Relaxed structures: ScCu2Al

Films of ScCu2Al with (110) faces were cut to different thicknesses. Each has the bulk's composition, and bare surfaces. The in-plane lattice was held at the bulk's, and all atoms relaxed.

ScCu2Al (Fm-3m), relaxed in r2SCAN (VASP):
{"group": "Fm-3m", "cell": {"a": 6.165}, "sites": [["Al", "4b", 0, 0, 0.5], ["Cu", "8c", 0.25, 0.25, 0.25], ["Sc", "4a", 0, 0, 0]]}

ScCu2Al (Fm-3m), relaxed in SOGGA (VASP):
{"group": "Fm-3m", "cell": {"a": 6.12}, "sites": [["Al", "4b", 0, 0, 0.5], ["Cu", "8c", 0.25, 0.25, 0.25], ["Sc", "4a", 0, 0, 0]]}

ScCu2Al (Fm-3m), relaxed in AM05 (SIESTA):
{"group": "Fm-3m", "cell": {"a": 6.121}, "sites": [["Al", "4b", 0, 0, 0.5], ["Cu", "8c", 0.25, 0.25, 0.25], ["Sc", "4a", 0, 0, 0]]}

The (110) surface of ScCu2Al (Fm-3m), 4.3 Å film, relaxed in r2SCAN (VASP):
8
Lattice="4.3595 0 0 0 6.1652 0 0 0 15.1685" pbc="T T F"
Sc 2.18 3.083 6.239
Cu 0 1.318 6.632
Cu 0 4.847 6.632
Al 2.18 0 6.773
Al 0 3.083 8.395
Cu 2.18 1.765 8.537
Cu 2.18 4.401 8.537
Sc 0 0 8.93

The (110) surface of ScCu2Al (Fm-3m), 4.3 Å film, relaxed in PBEsol (GPAW):
8
Lattice="4.3396 0 0 0 6.1371 0 0 0 15.1685" pbc="T T F"
Sc 2.17 3.069 6.263
Cu 0 1.329 6.63
Cu 0 4.808 6.63
Al 2.17 0 6.746
Al 0 3.069 8.422
Cu 2.17 1.739 8.538
Cu 2.17 4.398 8.538
Sc 0 0 8.905

The (110) surface of ScCu2Al (Fm-3m), 4.3 Å film, relaxed in SOGGA (VASP):
8
Lattice="4.3278 0 0 0 6.1205 0 0 0 15.1685" pbc="T T F"
Sc 2.164 3.06 6.245
Cu 0 1.319 6.645
Cu 0 4.802 6.645
Al 2.164 0 6.754
Al 0 3.06 8.415
Cu 2.164 1.741 8.524
Cu 2.164 4.379 8.524
Sc 0 0 8.924

The (110) surface of ScCu2Al (Fm-3m), 4.3 Å film, relaxed in AM05 (SIESTA):
8
Lattice="4.328 0 0 0 6.1207 0 0 0 15.1685" pbc="T T F"
Sc 2.164 3.06 6.244
Al 2.164 0 6.69
Cu 0 1.357 6.652
Cu 0 4.764 6.652
Cu 2.164 1.703 8.517
Al 0 3.06 8.479
Cu 2.164 4.417 8.517
Sc 0 0 8.924

The (110) surface of ScCu2Al (Fm-3m), 6.5 Å film, relaxed in r2SCAN (VASP):
12
Lattice="4.3595 0 0 0 6.1652 0 0 0 17.337" pbc="T T F"
Sc 2.18 3.083 6.354
Cu 0 1.454 6.535
Cu 0 4.711 6.535
Al 2.18 0 6.66
Sc 0 0 8.669
Cu 2.18 1.71 8.669
Al 0 3.083 8.669
Cu 2.18 4.455 8.669
Al 2.18 0 10.677
Cu 0 1.454 10.802
Cu 0 4.711 10.802
Sc 2.18 3.083 10.983

The (110) surface of ScCu2Al (Fm-3m), 6.5 Å film, relaxed in PBEsol (GPAW):
12
Lattice="4.3396 0 0 0 6.1371 0 0 0 17.337" pbc="T T F"
Sc 2.17 3.069 6.371
Cu 0 1.467 6.555
Cu 0 4.671 6.555
Al 2.17 0 6.666
Sc 0 0 8.669
Cu 2.17 1.701 8.669
Al 0 3.069 8.669
Cu 2.17 4.436 8.669
Al 2.17 0 10.671
Cu 0 1.467 10.782
Cu 0 4.671 10.782
Sc 2.17 3.069 10.966

The (110) surface of ScCu2Al (Fm-3m), 6.5 Å film, relaxed in SOGGA (VASP):
12
Lattice="4.3278 0 0 0 6.1205 0 0 0 17.337" pbc="T T F"
Sc 2.164 3.06 6.364
Cu 0 1.462 6.566
Cu 0 4.659 6.566
Al 2.164 0 6.678
Sc 0 0 8.669
Cu 2.164 1.7 8.669
Al 0 3.06 8.669
Cu 2.164 4.42 8.669
Al 2.164 0 10.659
Cu 0 1.462 10.771
Cu 0 4.659 10.771
Sc 2.164 3.06 10.973

The (110) surface of ScCu2Al (Fm-3m), 6.5 Å film, relaxed in AM05 (SIESTA):
12
Lattice="4.328 0 0 0 6.1207 0 0 0 17.337" pbc="T T F"
Sc 2.164 3.06 6.365
Cu 0 1.488 6.574
Cu 0 4.633 6.574
Al 2.164 0 6.661
Sc 0 0 8.669
Cu 2.164 1.687 8.669
Al 0 3.06 8.669
Cu 2.164 4.434 8.669
Al 2.164 0 10.676
Cu 0 1.488 10.763
Cu 0 4.633 10.763
Sc 2.164 3.06 10.972

The (110) surface of ScCu2Al (Fm-3m), 8.7 Å film, relaxed in r2SCAN (VASP):
16
Lattice="4.3595 0 0 0 6.1652 0 0 0 19.5055" pbc="T T F"
Sc 2.18 3.083 6.27
Al 2.18 0 6.56
Cu 0 1.421 6.583
Cu 0 4.744 6.583
Cu 2.18 1.63 8.51
Cu 2.18 4.535 8.51
Al 0 3.083 8.615
Sc 0 0 8.784
Sc 2.18 3.083 10.722
Al 2.18 0 10.891
Cu 0 1.452 10.996
Cu 0 4.713 10.996
Cu 2.18 1.662 12.923
Al 0 3.083 12.946
Cu 2.18 4.503 12.923
Sc 0 0 13.236

The (110) surface of ScCu2Al (Fm-3m), 8.7 Å film, relaxed in PBEsol (GPAW):
16
Lattice="4.3396 0 0 0 6.1371 0 0 0 19.5055" pbc="T T F"
Sc 2.17 3.069 6.299
Al 2.17 0 6.568
Cu 0 1.431 6.602
Cu 0 4.706 6.602
Cu 2.17 1.618 8.528
Cu 2.17 4.519 8.528
Al 0 3.069 8.647
Sc 0 0 8.777
Sc 2.17 3.069 10.728
Al 2.17 0 10.858
Cu 0 1.45 10.978
Cu 0 4.687 10.978
Cu 2.17 1.638 12.903
Al 0 3.069 12.937
Cu 2.17 4.499 12.903
Sc 0 0 13.206

The (110) surface of ScCu2Al (Fm-3m), 8.7 Å film, relaxed in SOGGA (VASP):
16
Lattice="4.3278 0 0 0 6.1205 0 0 0 19.5055" pbc="T T F"
Sc 2.164 3.06 6.292
Al 2.164 0 6.575
Cu 0 1.422 6.616
Cu 0 4.698 6.616
Cu 2.164 1.618 8.518
Cu 2.164 4.503 8.518
Al 0 3.06 8.647
Sc 0 0 8.787
Sc 2.164 3.06 10.719
Al 2.164 0 10.859
Cu 0 1.443 10.987
Cu 0 4.678 10.987
Cu 2.164 1.638 12.889
Al 0 3.06 12.93
Cu 2.164 4.482 12.889
Sc 0 0 13.214

The (110) surface of ScCu2Al (Fm-3m), 8.7 Å film, relaxed in AM05 (SIESTA):
16
Lattice="4.328 0 0 0 6.1207 0 0 0 19.5055" pbc="T T F"
Sc 2.164 3.06 6.304
Al 2.164 0 6.57
Cu 0 1.466 6.623
Cu 0 4.655 6.623
Cu 2.164 1.61 8.547
Cu 2.164 4.51 8.547
Al 0 3.06 8.682
Sc 0 0 8.76
Sc 2.164 3.06 10.745
Al 2.164 0 10.824
Cu 0 1.45 10.959
Cu 0 4.671 10.959
Cu 2.164 1.595 12.883
Al 0 3.06 12.935
Cu 2.164 4.526 12.883
Sc 0 0 13.202
